Relaxed structures: Sn2GeSe6

In Sn2GeSe6, every Se atom was replaced by S or Te. Each began in the structure of Sn2GeSe6, and the atoms and the lattice relaxed within its symmetry.

Sn2GeSe6 (R-3), relaxed in r2SCAN+rVV10 (VASP):
{"group": "R-3", "cell": {"a": 6.507, "c": 18.578}, "sites": [["Ge", "3a", 0, 0, 0], ["Se", "18f", 0.002, 0.6834, 0.0832], ["Sn", "6c", 0, 0, 0.3327]]}

Sn2GeSe6 (R-3), relaxed in rev-vdW-DF2 (VASP):
{"group": "R-3", "cell": {"a": 6.57, "c": 18.111}, "sites": [["Ge", "3a", 0, 0, 0], ["Se", "18f", 0.0035, 0.319, 0.0867], ["Sn", "6c", 0, 0, 0.3321]]}

Sn2GeSe6 (R-3), relaxed in optPBE-vdW (VASP):
{"group": "R-3", "cell": {"a": 6.637, "c": 18.834}, "sites": [["Ge", "3a", 0, 0, 0], ["Se", "18f", 0.0021, 0.319, 0.0837], ["Sn", "6c", 0, 0, 0.3326]]}

Sn2GeSe6 (R-3), relaxed in vdW-DF-C09 (SIESTA):
{"group": "R-3", "cell": {"a": 6.596, "c": 17.479}, "sites": [["Ge", "3a", 0, 0, 0], ["Se", "18f", 0.0056, 0.3202, 0.0902], ["Sn", "6c", 0, 0, 0.3311]]}

Sn2GeS6 (R-3), relaxed in rev-vdW-DF2 (VASP):
{"group": "R-3", "cell": {"a": 6.244, "c": 17.508}, "sites": [["Ge", "3a", 0, 0, 0], ["S", "18f", 0.0023, 0.6851, 0.083], ["Sn", "6c", 0, 0, 0.3325]]}

Sn2GeS6 (R-3), relaxed in optPBE-vdW (VASP):
{"group": "R-3", "cell": {"a": 6.306, "c": 18.078}, "sites": [["Ge", "3a", 0, 0, 0], ["S", "18f", 0.0015, 0.3173, 0.0807], ["Sn", "6c", 0, 0, 0.3328]]}

Sn2GeS6 (R-3), relaxed in vdW-DF-C09 (SIESTA):
{"group": "R-3", "cell": {"a": 6.263, "c": 16.804}, "sites": [["Ge", "3a", 0, 0, 0], ["S", "18f", 0.0041, 0.3179, 0.0874], ["Sn", "6c", 0, 0, 0.3317]]}

Sn2GeTe6 (R-3), relaxed in rev-vdW-DF2 (VASP):
{"group": "R-3", "cell": {"a": 7.464, "c": 16.842}, "sites": [["Ge", "3a", 0, 0, 0], ["Sn", "6c", 0, 0, 0.3319], ["Te", "18f", 0.0034, 0.325, 0.1017]]}

Sn2GeTe6 (R-3), relaxed in optPBE-vdW (VASP):
{"group": "R-3", "cell": {"a": 7.578, "c": 17.014}, "sites": [["Ge", "3a", 0, 0, 0], ["Sn", "6c", 0, 0, 0.3323], ["Te", "18f", 0.0025, 0.3253, 0.1012]]}

Sn2GeTe6 (R-3), relaxed in vdW-DF-C09 (SIESTA):
{"group": "R-3", "cell": {"a": 7.428, "c": 16.87}, "sites": [["Ge", "3a", 0, 0, 0], ["Sn", "6c", 0, 0, 0.3312], ["Te", "18f", 0.0047, 0.3246, 0.1017]]}

Sn2GeS6 (R-3), held on the lattice of Sn2GeSe6, relaxed in r2SCAN+rVV10 (VASP):
{"group": "R-3", "cell": {"a": 6.507, "c": 18.577}, "sites": [["Ge", "3a", 0, 0, 0], ["S", "18f", 0.0007, 0.3175, 0.0747], ["Sn", "6c", 0, 0, 0.3331]]}

Sn2GeS6 (R-3), held on the lattice of Sn2GeSe6, relaxed in rev-vdW-DF2 (VASP):
{"group": "R-3", "cell": {"a": 6.567, "c": 18.145}, "sites": [["Ge", "3a", 0, 0, 0], ["S", "18f", 0.0012, 0.6834, 0.0774], ["Sn", "6c", 0, 0, 0.333]]}

Sn2GeS6 (R-3), held on the lattice of Sn2GeSe6, relaxed in optPBE-vdW (VASP):
{"group": "R-3", "cell": {"a": 6.637, "c": 18.838}, "sites": [["Ge", "3a", 0, 0, 0], ["S", "18f", 0.0008, 0.3181, 0.0749], ["Sn", "6c", 0, 0, 0.3331]]}

Sn2GeS6 (R-3), held on the lattice of Sn2GeSe6, relaxed in vdW-DF-C09 (SIESTA):
{"group": "R-3", "cell": {"a": 6.588, "c": 17.553}, "sites": [["Ge", "3a", 0, 0, 0], ["S", "18f", 0.0018, 0.3178, 0.0812], ["Sn", "6c", 0, 0, 0.3328]]}
